Relaxed structures: Ta2TiC3

In Ta2TiC3, every Ta atom was replaced by Mo, Hf or W. Each began in the structure of Ta2TiC3, and the atoms and the lattice relaxed within its symmetry.

Ta2TiC3 (I4/mmm), relaxed in r2SCAN (VASP):
{"group": "I4/mmm", "cell": {"a": 3.133, "c": 13.274}, "sites": [["C", "2b", 0, 0, 0.5], ["C", "4e", 0, 0, 0.1652], ["Ta", "4e", 0, 0, 0.3375], ["Ti", "2a", 0, 0, 0]]}

Ta2TiC3 (I4/mmm), relaxed in vdW-DF2 (VASP):
{"group": "I4/mmm", "cell": {"a": 3.192, "c": 13.547}, "sites": [["C", "2b", 0, 0, 0.5], ["C", "4e", 0, 0, 0.1652], ["Ta", "4e", 0, 0, 0.3386], ["Ti", "2a", 0, 0, 0]]}

Mo2TiC3 (I4/mmm), relaxed in PBEsol (VASP):
{"group": "I4/mmm", "cell": {"a": 3.056, "c": 12.911}, "sites": [["C", "2b", 0, 0, 0.5], ["C", "4e", 0, 0, 0.1665], ["Mo", "4e", 0, 0, 0.3391], ["Ti", "2a", 0, 0, 0]]}

Mo2TiC3 (I4/mmm), relaxed in vdW-DF2 (VASP):
{"group": "I4/mmm", "cell": {"a": 3.144, "c": 13.312}, "sites": [["C", "2b", 0, 0, 0.5], ["C", "4e", 0, 0, 0.1661], ["Mo", "4e", 0, 0, 0.3423], ["Ti", "2a", 0, 0, 0]]}

Hf2TiC3 (I4/mmm), relaxed in r2SCAN (VASP):
{"group": "I4/mmm", "cell": {"a": 3.222, "c": 13.608}, "sites": [["C", "2b", 0, 0, 0.5], ["C", "4e", 0, 0, 0.1628], ["Hf", "4e", 0, 0, 0.336], ["Ti", "2a", 0, 0, 0]]}

Hf2TiC3 (I4/mmm), relaxed in vdW-DF2 (VASP):
{"group": "I4/mmm", "cell": {"a": 3.285, "c": 13.871}, "sites": [["C", "2b", 0, 0, 0.5], ["C", "4e", 0, 0, 0.1626], ["Hf", "4e", 0, 0, 0.3364], ["Ti", "2a", 0, 0, 0]]}

W2TiC3 (I4/mmm), relaxed in r2SCAN (VASP):
{"group": "I4/mmm", "cell": {"a": 3.081, "c": 13.068}, "sites": [["C", "2b", 0, 0, 0.5], ["C", "4e", 0, 0, 0.1678], ["Ti", "2a", 0, 0, 0], ["W", "4e", 0, 0, 0.3434]]}

W2TiC3 (I4/mmm), relaxed in PBEsol (VASP):
{"group": "I4/mmm", "cell": {"a": 3.063, "c": 12.96}, "sites": [["C", "2b", 0, 0, 0.5], ["C", "4e", 0, 0, 0.1673], ["Ti", "2a", 0, 0, 0], ["W", "4e", 0, 0, 0.3413]]}

W2TiC3 (I4/mmm), relaxed in vdW-DF2 (VASP):
{"group": "I4/mmm", "cell": {"a": 3.139, "c": 13.45}, "sites": [["C", "2b", 0, 0, 0.5], ["C", "4e", 0, 0, 0.1678], ["Ti", "2a", 0, 0, 0], ["W", "4e", 0, 0, 0.3464]]}

Hf2TiC3 (I4/mmm), held on the lattice of Ta2TiC3, relaxed in r2SCAN (VASP):
{"group": "I4/mmm", "cell": {"a": 3.133, "c": 13.275}, "sites": [["C", "2b", 0, 0, 0.5], ["C", "4e", 0, 0, 0.1628], ["Hf", "4e", 0, 0, 0.3356], ["Ti", "2a", 0, 0, 0]]}

Hf2TiC3 (I4/mmm), held on the lattice of Ta2TiC3, relaxed in PBEsol (VASP):
{"group": "I4/mmm", "cell": {"a": 3.115, "c": 13.181}, "sites": [["C", "2b", 0, 0, 0.5], ["C", "4e", 0, 0, 0.1626], ["Hf", "4e", 0, 0, 0.3354], ["Ti", "2a", 0, 0, 0]]}

Hf2TiC3 (I4/mmm), held on the lattice of Ta2TiC3, relaxed in vdW-DF2 (VASP):
{"group": "I4/mmm", "cell": {"a": 3.192, "c": 13.551}, "sites": [["C", "2b", 0, 0, 0.5], ["C", "4e", 0, 0, 0.1626], ["Hf", "4e", 0, 0, 0.336], ["Ti", "2a", 0, 0, 0]]}
